Relaxed structures: TaIrRhZn

A uniaxial stress strained TaIrRhZn along [001]. Positive strain is tensile. The atoms and the rest of the lattice relaxed, so that the only stress is the imposed one.

TaIrRhZn (I-4m2), relaxed in LAK (VASP):
{"group": "I-4m2", "cell": {"a": 4.171, "c": 6.998}, "sites": [["Ir", "2c", 0, 0.5, 0.25], ["Rh", "2d", 0, 0.5, 0.75], ["Ta", "2a", 0, 0, 0], ["Zn", "2b", 0, 0, 0.5]]}

TaIrRhZn (I-4m2), relaxed in OFR2 (VASP):
{"group": "I-4m2", "cell": {"a": 4.076, "c": 6.999}, "sites": [["Ir", "2c", 0, 0.5, 0.25], ["Rh", "2d", 0, 0.5, 0.75], ["Ta", "2a", 0, 0, 0], ["Zn", "2b", 0, 0, 0.5]]}

TaIrRhZn (I-4m2), -0.75% uniaxial strain along [001], relaxed in r2SCAN (our DFT code):
{"group": "I-4m2", "cell": {"a": 4.115, "c": 6.92}, "sites": [["Ir", "2c", 0, 0.5, 0.25], ["Rh", "2d", 0, 0.5, 0.75], ["Ta", "2a", 0, 0, 0], ["Zn", "2b", 0, 0, 0.5]]}

TaIrRhZn (I-4m2), -0.75% uniaxial strain along [001], relaxed in PBEsol (our DFT code):
{"group": "I-4m2", "cell": {"a": 4.078, "c": 6.955}, "sites": [["Ir", "2c", 0, 0.5, 0.25], ["Rh", "2d", 0, 0.5, 0.75], ["Ta", "2a", 0, 0, 0], ["Zn", "2b", 0, 0, 0.5]]}

TaIrRhZn (I-4m2), -0.75% uniaxial strain along [001], relaxed in LDA (VASP):
{"group": "I-4m2", "cell": {"a": 4.053, "c": 6.938}, "sites": [["Ir", "2c", 0, 0.5, 0.25], ["Rh", "2d", 0, 0.5, 0.75], ["Ta", "2a", 0, 0, 0], ["Zn", "2b", 0, 0, 0.5]]}

TaIrRhZn (I-4m2), -0.75% uniaxial strain along [001], relaxed in LAK (VASP):
{"group": "I-4m2", "cell": {"a": 4.184, "c": 6.946}, "sites": [["Ir", "2c", 0, 0.5, 0.25], ["Rh", "2d", 0, 0.5, 0.75], ["Ta", "2a", 0, 0, 0], ["Zn", "2b", 0, 0, 0.5]]}

TaIrRhZn (I-4m2), -0.75% uniaxial strain along [001], relaxed in OFR2 (VASP):
{"group": "I-4m2", "cell": {"a": 4.089, "c": 6.947}, "sites": [["Ir", "2c", 0, 0.5, 0.25], ["Rh", "2d", 0, 0.5, 0.75], ["Ta", "2a", 0, 0, 0], ["Zn", "2b", 0, 0, 0.5]]}

TaIrRhZn (I-4m2), -0.75% uniaxial strain along [001], relaxed in HSE06 (our DFT code):
{"group": "I-4m2", "cell": {"a": 4.121, "c": 6.881}, "sites": [["Ir", "2c", 0, 0.5, 0.25], ["Rh", "2d", 0, 0.5, 0.75], ["Ta", "2a", 0, 0, 0], ["Zn", "2b", 0, 0, 0.5]]}

TaIrRhZn (I-4m2), +0.75% uniaxial strain along [001], relaxed in r2SCAN (our DFT code):
{"group": "I-4m2", "cell": {"a": 4.09, "c": 7.024}, "sites": [["Ir", "2c", 0, 0.5, 0.25], ["Rh", "2d", 0, 0.5, 0.75], ["Ta", "2a", 0, 0, 0], ["Zn", "2b", 0, 0, 0.5]]}

TaIrRhZn (I-4m2), +0.75% uniaxial strain along [001], relaxed in PBEsol (our DFT code):
{"group": "I-4m2", "cell": {"a": 4.053, "c": 7.06}, "sites": [["Ir", "2c", 0, 0.5, 0.25], ["Rh", "2d", 0, 0.5, 0.75], ["Ta", "2a", 0, 0, 0], ["Zn", "2b", 0, 0, 0.5]]}

TaIrRhZn (I-4m2), +0.75% uniaxial strain along [001], relaxed in LDA (VASP):
{"group": "I-4m2", "cell": {"a": 4.027, "c": 7.043}, "sites": [["Ir", "2c", 0, 0.5, 0.25], ["Rh", "2d", 0, 0.5, 0.75], ["Ta", "2a", 0, 0, 0], ["Zn", "2b", 0, 0, 0.5]]}

TaIrRhZn (I-4m2), +0.75% uniaxial strain along [001], relaxed in LAK (VASP):
{"group": "I-4m2", "cell": {"a": 4.159, "c": 7.051}, "sites": [["Ir", "2c", 0, 0.5, 0.25], ["Rh", "2d", 0, 0.5, 0.75], ["Ta", "2a", 0, 0, 0], ["Zn", "2b", 0, 0, 0.5]]}

TaIrRhZn (I-4m2), +0.75% uniaxial strain along [001], relaxed in OFR2 (VASP):
{"group": "I-4m2", "cell": {"a": 4.063, "c": 7.052}, "sites": [["Ir", "2c", 0, 0.5, 0.25], ["Rh", "2d", 0, 0.5, 0.75], ["Ta", "2a", 0, 0, 0], ["Zn", "2b", 0, 0, 0.5]]}

TaIrRhZn (I-4m2), +0.75% uniaxial strain along [001], relaxed in HSE06 (our DFT code):
{"group": "I-4m2", "cell": {"a": 4.096, "c": 6.985}, "sites": [["Ir", "2c", 0, 0.5, 0.25], ["Rh", "2d", 0, 0.5, 0.75], ["Ta", "2a", 0, 0, 0], ["Zn", "2b", 0, 0, 0.5]]}

TaIrRhZn (I-4m2), +1.5% uniaxial strain along [001], relaxed in r2SCAN (our DFT code):
{"group": "I-4m2", "cell": {"a": 4.077, "c": 7.077}, "sites": [["Ir", "2c", 0, 0.5, 0.25], ["Rh", "2d", 0, 0.5, 0.75], ["Ta", "2a", 0, 0, 0], ["Zn", "2b", 0, 0, 0.5]]}

TaIrRhZn (I-4m2), +1.5% uniaxial strain along [001], relaxed in PBEsol (our DFT code):
{"group": "I-4m2", "cell": {"a": 4.04, "c": 7.112}, "sites": [["Ir", "2c", 0, 0.5, 0.25], ["Rh", "2d", 0, 0.5, 0.75], ["Ta", "2a", 0, 0, 0], ["Zn", "2b", 0, 0, 0.5]]}

TaIrRhZn (I-4m2), +1.5% uniaxial strain along [001], relaxed in LDA (VASP):
{"group": "I-4m2", "cell": {"a": 4.014, "c": 7.095}, "sites": [["Ir", "2c", 0, 0.5, 0.25], ["Rh", "2d", 0, 0.5, 0.75], ["Ta", "2a", 0, 0, 0], ["Zn", "2b", 0, 0, 0.5]]}

TaIrRhZn (I-4m2), +1.5% uniaxial strain along [001], relaxed in LAK (VASP):
{"group": "I-4m2", "cell": {"a": 4.147, "c": 7.104}, "sites": [["Ir", "2c", 0, 0.5, 0.25], ["Rh", "2d", 0, 0.5, 0.75], ["Ta", "2a", 0, 0, 0], ["Zn", "2b", 0, 0, 0.5]]}

TaIrRhZn (I-4m2), +1.5% uniaxial strain along [001], relaxed in OFR2 (VASP):
{"group": "I-4m2", "cell": {"a": 4.051, "c": 7.105}, "sites": [["Ir", "2c", 0, 0.5, 0.25], ["Rh", "2d", 0, 0.5, 0.75], ["Ta", "2a", 0, 0, 0], ["Zn", "2b", 0, 0, 0.5]]}

TaIrRhZn (I-4m2), +1.5% uniaxial strain along [001], relaxed in HSE06 (our DFT code):
{"group": "I-4m2", "cell": {"a": 4.083, "c": 7.037}, "sites": [["Ir", "2c", 0, 0.5, 0.25], ["Rh", "2d", 0, 0.5, 0.75], ["Ta", "2a", 0, 0, 0], ["Zn", "2b", 0, 0, 0.5]]}

TaIrRhZn (I-4m2), +1.5% uniaxial strain along [001], other dimensions held, relaxed in r2SCAN (our DFT code):
{"group": "I-4m2", "cell": {"a": 4.102, "c": 7.077}, "sites": [["Ir", "2c", 0, 0.5, 0.25], ["Rh", "2d", 0, 0.5, 0.75], ["Ta", "2a", 0, 0, 0], ["Zn", "2b", 0, 0, 0.5]]}

TaIrRhZn (I-4m2), +1.5% uniaxial strain along [001], other dimensions held, relaxed in PBEsol (our DFT code):
{"group": "I-4m2", "cell": {"a": 4.066, "c": 7.112}, "sites": [["Ir", "2c", 0, 0.5, 0.25], ["Rh", "2d", 0, 0.5, 0.75], ["Ta", "2a", 0, 0, 0], ["Zn", "2b", 0, 0, 0.5]]}

TaIrRhZn (I-4m2), +1.5% uniaxial strain along [001], other dimensions held, relaxed in LDA (VASP):
{"group": "I-4m2", "cell": {"a": 4.04, "c": 7.095}, "sites": [["Ir", "2c", 0, 0.5, 0.25], ["Rh", "2d", 0, 0.5, 0.75], ["Ta", "2a", 0, 0, 0], ["Zn", "2b", 0, 0, 0.5]]}

TaIrRhZn (I-4m2), +1.5% uniaxial strain along [001], other dimensions held, relaxed in LAK (VASP):
{"group": "I-4m2", "cell": {"a": 4.171, "c": 7.104}, "sites": [["Ir", "2c", 0, 0.5, 0.25], ["Rh", "2d", 0, 0.5, 0.75], ["Ta", "2a", 0, 0, 0], ["Zn", "2b", 0, 0, 0.5]]}

TaIrRhZn (I-4m2), +1.5% uniaxial strain along [001], other dimensions held, relaxed in OFR2 (VASP):
{"group": "I-4m2", "cell": {"a": 4.076, "c": 7.105}, "sites": [["Ir", "2c", 0, 0.5, 0.25], ["Rh", "2d", 0, 0.5, 0.75], ["Ta", "2a", 0, 0, 0], ["Zn", "2b", 0, 0, 0.5]]}

TaIrRhZn (I-4m2), +1.5% uniaxial strain along [001], other dimensions held, relaxed in HSE06 (our DFT code):
{"group": "I-4m2", "cell": {"a": 4.108, "c": 7.037}, "sites": [["Ir", "2c", 0, 0.5, 0.25], ["Rh", "2d", 0, 0.5, 0.75], ["Ta", "2a", 0, 0, 0], ["Zn", "2b", 0, 0, 0.5]]}
